Relaxed structures: SnGeSi4N8

In SnGeSi4N8, one N atom in 16 (site 3 of 8) was replaced by C or S. All runs used one cell of 28 atoms, in which the atoms and the lattice relaxed.

SnGeSi4N8 (Pm), relaxed in PBE (VASP):
{"group": "Pm", "cell": {"a": 7.801, "b": 3.036, "c": 7.95, "beta": 118.39}, "sites": [["Ge", "1b", 0.7626, 0.5, 0.5746], ["N", "1a", 0.3062, 0, 0.6549], ["N", "1a", 0.3309, 0, 0.0287], ["N", "1a", 0.6728, 0, 0.6286], ["N", "1a", 0.9751, 0, 0.3197], ["N", "1b", 0.0349, 0.5, 0.7188], ["N", "1b", 0.2931, 0.5, 0.326], ["N", "1b", 0.6578, 0.5, 0.3107], ["N", "1b", 0.7334, 0.5, 0.0028], ["Si", "1a", 0.1669, 0, 0.7745], ["Si", "1a", 0.2291, 0, 0.4072], ["Si", "1b", 0.4023, 0.5, 0.1718], ["Si", "1b", 0.84, 0.5, 0.2448], ["Sn", "1a", 0.5949, 0, 0.8367]]}

C substituting for N (site 3 of 8) in SnGeSi4N8 (Pm), 1 in 16, spin-polarized, relaxed in PBE (VASP):
28
Lattice="0 -6.1142 0 8.0736 0 -0.0396 4.0017 3.0571 6.8023" pbc="T T T"
N 5.325 -3.057 0.275
N 5.314 0 0.302
Ge 5.414 -4.581 1.255
Ge 5.414 -1.533 1.255
Si 2.308 -4.585 1.558
Si 2.308 -1.529 1.558
N 1.428 -3.057 2.047
N 1.441 0 2.05
N 7.06 -4.589 2.167
N 7.06 -1.526 2.167
N 3.895 -4.552 2.319
N 3.895 -1.562 2.319
Si 7.818 -3.057 2.663
Si 7.829 0 2.662
Si 4.335 -1.573 3.999
Si 4.335 1.573 3.999
N 5.181 -3.057 4.445
N 7.868 -3.057 4.416
N 7.92 0 4.415
C 5.197 0 4.452
N 2.907 -1.55 4.915
N 2.907 1.55 4.915
Sn 9.746 -3.057 5.142
Sn 9.81 0 5.118
Si 6.536 -3.057 5.575
Si 6.619 0 5.61
N 6.521 -1.54 6.581
N 6.521 1.54 6.581

S substituting for N (site 3 of 8) in SnGeSi4N8 (Pm), 1 in 16, relaxed in PBE (VASP):
28
Lattice="0 -6.1494 0 8.2812 0 -0.1325 4.0236 3.0747 6.5585" pbc="T T T"
N 5.068 -3.075 0.065
N 5.247 0 0.21
Ge 5.38 -4.619 1.159
Ge 5.38 -1.53 1.159
Si 2.259 -4.611 1.477
Si 2.259 -1.538 1.477
N 7.155 -4.589 1.852
N 1.356 -3.075 1.898
N 7.155 -1.56 1.852
N 1.365 0 1.882
N 3.835 -4.551 2.282
N 3.835 -1.599 2.282
Si 7.927 -3.075 2.389
Si 7.922 0 2.377
Si 4.311 -1.689 3.938
Si 4.311 1.689 3.938
N 7.981 -3.075 4.125
S 5.583 0 4.075
N 8.21 0 4.121
N 5.296 -3.075 4.272
Sn 10.175 0 4.71
Sn 9.966 -3.075 4.824
N 11.386 -1.574 4.989
N 11.386 1.574 4.989
Si 6.733 -3.075 5.324
Si 7.366 0 5.661
N 6.711 -1.56 6.319
N 6.711 1.56 6.319
